Relaxed structures: SnCdSe2

Films of SnCdSe2 with (110) faces were cut to different thicknesses. Each has the bulk's composition, and bare surfaces. Indices refer to the conventional cell of the ordered crystal (P4/mmm). On the cubic axes of the simpler crystal in which Cd and Sn aren't told apart, (110) is of the type {100}. The in-plane lattice was held at the bulk's, and all atoms relaxed.

The (110) surface of SnCdSe2 (P4/mmm), 5.8 Å film, relaxed in PBEsol (VASP):
8
Lattice="5.7799 0 0 0 5.7898 0 0 0 15.8915" pbc="T T F"
Se 2.89 2.895 6.381
Se 0 0 6.548
Sn 0 2.895 6.599
Cd 2.89 0 6.806
Cd 2.89 2.895 9.085
Sn 0 0 9.293
Se 0 2.895 9.344
Se 2.89 0 9.51

The (110) surface of SnCdSe2 (P4/mmm), 8.7 Å film, relaxed in PBEsol (VASP):
12
Lattice="5.7799 0 0 0 5.7898 0 0 0 18.7829" pbc="T T F"
Se 0 0 6.459
Sn 0 2.895 6.541
Se 2.89 2.895 6.647
Cd 2.89 0 6.655
Sn 0 0 9.391
Se 2.89 0 9.391
Se 0 2.895 9.391
Cd 2.89 2.895 9.391
Cd 2.89 0 12.128
Se 2.89 2.895 12.135
Sn 0 2.895 12.242
Se 0 0 12.324

The (110) surface of SnCdSe2 (P4/mmm), 11.6 Å film, relaxed in PBEsol (VASP):
16
Lattice="5.7799 0 0 0 5.7898 0 0 0 21.6744" pbc="T T F"
Se 0 0 6.499
Sn 0 2.895 6.536
Se 2.89 2.895 6.551
Cd 2.89 0 6.747
Sn 0 0 9.298
Se 0 2.895 9.289
Cd 2.89 2.895 9.298
Se 2.89 0 9.539
Se 2.89 2.895 12.135
Se 0 0 12.386
Cd 2.89 0 12.377
Sn 0 2.895 12.376
Cd 2.89 2.895 14.928
Sn 0 0 15.138
Se 2.89 0 15.123
Se 0 2.895 15.175
